Relaxed structures: YRh5

In YRh5, every Rh atom was replaced by Fe, Cu or Pt. Each began in the structure of YRh5, and the atoms and the lattice relaxed within its symmetry.

YRh5 (P6/mmm), unstable to distortion according to a learned potential, relaxed in LDA (SIESTA):
{"group": "P6/mmm", "cell": {"a": 5.119, "c": 4.243}, "sites": [["Rh", "2c", "1/3", "2/3", 0], ["Rh", "3g", 0, 0.5, 0.5], ["Y", "1a", 0, 0, 0]]}

YFe5 (P6/mmm), spin-polarized, relaxed in PBEsol (VASP):
{"group": "P6/mmm", "cell": {"a": 4.9, "c": 3.884}, "sites": [["Fe", "2c", "1/3", "2/3", 0], ["Fe", "3g", 0, 0.5, 0.5], ["Y", "1a", 0, 0, 0]]}

YFe5 (P6/mmm), spin-polarized, relaxed in LDA (SIESTA):
{"group": "P6/mmm", "cell": {"a": 4.84, "c": 3.839}, "sites": [["Fe", "2c", "1/3", "2/3", 0], ["Fe", "3g", 0, 0.5, 0.5], ["Y", "1a", 0, 0, 0]]}

YPt5 (P6/mmm), held on the lattice of YRh5, relaxed in PBEsol (VASP):
{"group": "P6/mmm", "cell": {"a": 5.149, "c": 4.269}, "sites": [["Pt", "2c", "1/3", "2/3", 0], ["Pt", "3g", 0, 0.5, 0.5], ["Y", "1a", 0, 0, 0]]}

YPt5 (P6/mmm), held on the lattice of YRh5, relaxed in LDA (SIESTA):
{"group": "P6/mmm", "cell": {"a": 5.12, "c": 4.243}, "sites": [["Pt", "2c", "1/3", "2/3", 0], ["Pt", "3g", 0, 0.5, 0.5], ["Y", "1a", 0, 0, 0]]}
